Relaxed structures: Al4Se3Te3

Biaxial strain was applied to Al4Se3Te3 in the (001) plane. Positive strain is tensile. Indices refer to the conventional cell of the ordered crystal (P2/m). On the hexagonal axes of the simpler crystal in which Se and Te aren't told apart, (001) is of the type {0001}. The atoms and the rest of the lattice relaxed, so that the only stress is the imposed one.

Al4Se3Te3 (P2/m), unstable to distortion according to a learned potential, relaxed in PBE+D3(BJ) (VASP):
{"group": "P2/m", "cell": {"a": 6.611, "b": 3.821, "c": 9.595, "beta": 101.43}, "sites": [["Al", "2m", 0.3919, 0, 0.1881], ["Al", "2n", 0.1004, 0.5, 0.8011], ["Se", "1e", 0.5, 0.5, 0], ["Se", "2n", 0.2683, 0.5, 0.3176], ["Te", "1a", 0, 0, 0], ["Te", "2m", 0.2318, 0, 0.6506]]}

Al4Se3Te3 (P2/m), -1.5% biaxial strain in the (001) plane, relaxed in PBE+D3(BJ) (VASP):
{"group": "P2/m", "cell": {"a": 6.511, "b": 3.764, "c": 9.747, "beta": 101.04}, "sites": [["Al", "2m", 0.3912, 0, 0.1862], ["Al", "2n", 0.103, 0.5, 0.8041], ["Se", "1e", 0.5, 0.5, 0], ["Se", "2n", 0.2662, 0.5, 0.3154], ["Te", "1a", 0, 0, 0], ["Te", "2m", 0.2334, 0, 0.6514]]}

Al4Se3Te3 (P2/m), -0.75% biaxial strain in the (001) plane, relaxed in PBE+D3(BJ) (VASP):
{"group": "P2/m", "cell": {"a": 6.561, "b": 3.792, "c": 9.689, "beta": 101.23}, "sites": [["Al", "2m", 0.3916, 0, 0.1869], ["Al", "2n", 0.1016, 0.5, 0.8027], ["Se", "1e", 0.5, 0.5, 0], ["Se", "2n", 0.2674, 0.5, 0.3161], ["Te", "1a", 0, 0, 0], ["Te", "2m", 0.2326, 0, 0.6514]]}

Al4Se3Te3 (P2/m), +0.75% biaxial strain in the (001) plane, relaxed in PBE+D3(BJ) (VASP):
{"group": "P2/m", "cell": {"a": 6.66, "b": 3.85, "c": 9.515, "beta": 101.64}, "sites": [["Al", "2m", 0.3921, 0, 0.189], ["Al", "2n", 0.0992, 0.5, 0.8], ["Se", "1e", 0.5, 0.5, 0], ["Se", "2n", 0.2692, 0.5, 0.3188], ["Te", "1a", 0, 0, 0], ["Te", "2m", 0.2311, 0, 0.65]]}

Al4Se3Te3 (P2/m), +1.5% biaxial strain in the (001) plane, relaxed in PBE+D3(BJ) (VASP):
{"group": "P2/m", "cell": {"a": 6.71, "b": 3.878, "c": 9.447, "beta": 101.84}, "sites": [["Al", "2m", 0.3923, 0, 0.1897], ["Al", "2n", 0.0981, 0.5, 0.7989], ["Se", "1e", 0.5, 0.5, 0], ["Se", "2n", 0.2701, 0.5, 0.3197], ["Te", "1a", 0, 0, 0], ["Te", "2m", 0.2306, 0, 0.6494]]}

Al4Se3Te3 (P2/m), +1.5% biaxial strain in the (001) plane, other dimensions held, relaxed in PBE+D3(BJ) (VASP):
{"group": "P2/m", "cell": {"a": 6.71, "b": 3.878, "c": 9.601, "beta": 101.6}, "sites": [["Al", "2m", 0.3917, 0, 0.1878], ["Al", "2n", 0.0986, 0.5, 0.801], ["Se", "1e", 0.5, 0.5, 0], ["Se", "2n", 0.2685, 0.5, 0.3158], ["Te", "1a", 0, 0, 0], ["Te", "2m", 0.2318, 0, 0.6535]]}
